Relaxed structures: Mo4SSe5Te2

One point defect at a time was put into Mo4SSe5Te2: Mo vacancy (site 3 of 4); Mo vacancy (site 4 of 4); Te vacancy (site 2 of 2). The perfect cell has 36 atoms. Its lattice was held, and the atoms relaxed.

Mo4SSe5Te2 (P3m1), relaxed in r2SCAN+D3(BJ) (VASP):
{"group": "P3m1", "cell": {"a": 3.341, "c": 26.361}, "sites": [["Mo", "1a", 0, 0, 0.3741], ["Mo", "1a", 0, 0, 0.8699], ["Mo", "1b", "1/3", "2/3", 0.13], ["Mo", "1b", "1/3", "2/3", 0.6348], ["S", "1a", 0, 0, 0.6905], ["Se", "1a", 0, 0, 0.1917], ["Se", "1b", "1/3", "2/3", 0.3116], ["Se", "1b", "1/3", "2/3", 0.4364], ["Se", "1b", "1/3", "2/3", 0.8075], ["Se", "1b", "1/3", "2/3", 0.9322], ["Te", "1a", 0, 0, 0.0584], ["Te", "1a", 0, 0, 0.5629]]}

Mo4SSe5Te2 (P3m1), relaxed in rev-vdW-DF2 (VASP):
{"group": "P3m1", "cell": {"a": 3.343, "c": 26.363}, "sites": [["Mo", "1a", 0, 0, 0.13], ["Mo", "1a", 0, 0, 0.6258], ["Mo", "1b", "1/3", "2/3", 0.3652], ["Mo", "1b", "1/3", "2/3", 0.8701], ["S", "1a", 0, 0, 0.3091], ["Se", "1a", 0, 0, 0.8076], ["Se", "1b", "1/3", "2/3", 0.0669], ["Se", "1b", "1/3", "2/3", 0.1932], ["Se", "1b", "1/3", "2/3", 0.5627], ["Se", "1b", "1/3", "2/3", 0.689], ["Te", "1a", 0, 0, 0.4379], ["Te", "1a", 0, 0, 0.9425]]}

A neutral Mo vacancy (site 3 of 4) in Mo4SSe5Te2 (P3m1), 36-atom cell, spin-polarized, relaxed in r2SCAN+D3(BJ) (VASP):
{"group": "P31m", "cell": {"a": 5.787, "c": 26.361}, "sites": [["Mo", "1a", 0, 0, 0.6262], ["Mo", "2b", "1/3", "2/3", 0.1307], ["Mo", "2b", "1/3", "2/3", 0.6262], ["Mo", "3c", 0, 0.3335, 0.8706], ["Mo", "3c", 0, 0.3337, 0.3639], ["S", "1a", 0, 0, 0.3086], ["S", "2b", "1/3", "2/3", 0.3084], ["Se", "1a", 0, 0, 0.8089], ["Se", "2b", "1/3", "2/3", 0.8089], ["Se", "3c", 0, 0.3333, 0.5639], ["Se", "3c", 0, "1/3", 0.6887], ["Se", "3c", 0, 0.346, 0.068], ["Se", "3c", 0, 0.3466, 0.1925], ["Te", "1a", 0, 0, 0.436], ["Te", "1a", 0, 0, 0.9423], ["Te", "2b", "1/3", "2/3", 0.436], ["Te", "2b", "1/3", "2/3", 0.9423]]}

A neutral Mo vacancy (site 3 of 4) in Mo4SSe5Te2 (P3m1), 36-atom cell, spin-polarized, relaxed in rev-vdW-DF2 (VASP) (doubtful):
{"group": "P31m", "cell": {"a": 5.789, "c": 26.363}, "sites": [["Mo", "1a", 0, 0, 0.3744], ["Mo", "2b", "1/3", "2/3", 0.3744], ["Mo", "2b", "1/3", "2/3", 0.8674], ["Mo", "3c", 0, 0.6658, 0.6362], ["Mo", "3c", 0, 0.6665, 0.1296], ["S", "1a", 0, 0, 0.6918], ["S", "2b", "1/3", "2/3", 0.6923], ["Se", "1a", 0, 0, 0.192], ["Se", "2b", "1/3", "2/3", 0.1921], ["Se", "3c", 0, 0.6603, 0.9314], ["Se", "3c", 0, 0.6653, 0.8068], ["Se", "3c", 0, 0.6667, 0.3112], ["Se", "3c", 0, 0.6667, 0.4375], ["Te", "1a", 0, 0, 0.0571], ["Te", "1a", 0, 0, 0.5634], ["Te", "2b", "1/3", "2/3", 0.0571], ["Te", "2b", "1/3", "2/3", 0.5633]]}

A neutral Mo vacancy (site 4 of 4) in Mo4SSe5Te2 (P3m1), 36-atom cell, spin-polarized, relaxed in r2SCAN+D3(BJ) (VASP):
{"group": "P31m", "cell": {"a": 5.787, "c": 26.361}, "sites": [["Mo", "1a", 0, 0, 0.8709], ["Mo", "2b", "1/3", "2/3", 0.3566], ["Mo", "2b", "1/3", "2/3", 0.8709], ["Mo", "3c", 0, 0.6665, 0.1313], ["Mo", "3c", 0, 0.6666, 0.627], ["S", "3c", 0, 0.6609, 0.3088], ["Se", "1a", 0, 0, 0.0689], ["Se", "1a", 0, 0, 0.1936], ["Se", "1a", 0, 0, 0.5644], ["Se", "1a", 0, 0, 0.6893], ["Se", "2b", "1/3", "2/3", 0.0689], ["Se", "2b", "1/3", "2/3", 0.1937], ["Se", "2b", "1/3", "2/3", 0.5647], ["Se", "2b", "1/3", "2/3", 0.6894], ["Se", "3c", 0, 0.6667, 0.8091], ["Te", "3c", 0, 0.6599, 0.4346], ["Te", "3c", 0, 0.6667, 0.9424]]}

A neutral Mo vacancy (site 4 of 4) in Mo4SSe5Te2 (P3m1), 36-atom cell, spin-polarized, relaxed in rev-vdW-DF2 (VASP):
{"group": "P31m", "cell": {"a": 5.789, "c": 26.363}, "sites": [["Mo", "1a", 0, 0, 0.1289], ["Mo", "2b", "1/3", "2/3", 0.1289], ["Mo", "2b", "1/3", "2/3", 0.6433], ["Mo", "3c", 0, 0.3335, 0.3735], ["Mo", "3c", 0, 0.3336, 0.8685], ["S", "3c", 0, 0.3355, 0.6915], ["Se", "1a", 0, 0, 0.3104], ["Se", "1a", 0, 0, 0.4368], ["Se", "1a", 0, 0, 0.8055], ["Se", "1a", 0, 0, 0.9316], ["Se", "2b", "1/3", "2/3", 0.3103], ["Se", "2b", "1/3", "2/3", 0.4365], ["Se", "2b", "1/3", "2/3", 0.8054], ["Se", "2b", "1/3", "2/3", 0.9316], ["Se", "3c", 0, 0.3333, 0.1914], ["Te", "3c", 0, 0.3333, 0.0566], ["Te", "3c", 0, 0.336, 0.565]]}

A neutral Te vacancy (site 2 of 2) in Mo4SSe5Te2 (P3m1), 36-atom cell, relaxed in r2SCAN+D3(BJ) (VASP):
{"group": "P31m", "cell": {"a": 5.787, "c": 26.361}, "sites": [["Mo", "1a", 0, 0, 0.131], ["Mo", "1a", 0, 0, 0.6253], ["Mo", "2b", "1/3", "2/3", 0.131], ["Mo", "2b", "1/3", "2/3", 0.625], ["Mo", "3c", 0, 0.3286, 0.3648], ["Mo", "3c", 0, 0.3333, 0.8699], ["S", "1a", 0, 0, 0.3104], ["S", "2b", "1/3", "2/3", 0.3096], ["Se", "1a", 0, 0, 0.8081], ["Se", "2b", "1/3", "2/3", 0.8081], ["Se", "3c", 0, 0.3325, 0.5627], ["Se", "3c", 0, 0.3332, 0.1934], ["Se", "3c", 0, 0.3334, 0.0686], ["Se", "3c", 0, 0.3336, 0.6876], ["Te", "1a", 0, 0, 0.9414], ["Te", "2b", "1/3", "2/3", 0.4372], ["Te", "2b", "1/3", "2/3", 0.9414]]}

A neutral Te vacancy (site 2 of 2) in Mo4SSe5Te2 (P3m1), 36-atom cell, relaxed in rev-vdW-DF2 (VASP):
{"group": "P31m", "cell": {"a": 5.789, "c": 26.363}, "sites": [["Mo", "1a", 0, 0, 0.3749], ["Mo", "1a", 0, 0, 0.8691], ["Mo", "2b", "1/3", "2/3", 0.3751], ["Mo", "2b", "1/3", "2/3", 0.869], ["Mo", "3c", 0, 0.6667, 0.1299], ["Mo", "3c", 0, 0.672, 0.6353], ["S", "1a", 0, 0, 0.6906], ["S", "2b", "1/3", "2/3", 0.6908], ["Se", "1a", 0, 0, 0.1924], ["Se", "2b", "1/3", "2/3", 0.1924], ["Se", "3c", 0, 0.6663, 0.3118], ["Se", "3c", 0, 0.6666, 0.9321], ["Se", "3c", 0, 0.6668, 0.8059], ["Se", "3c", 0, 0.6675, 0.4381], ["Te", "1a", 0, 0, 0.0575], ["Te", "2b", "1/3", "2/3", 0.0576], ["Te", "2b", "1/3", "2/3", 0.5622]]}
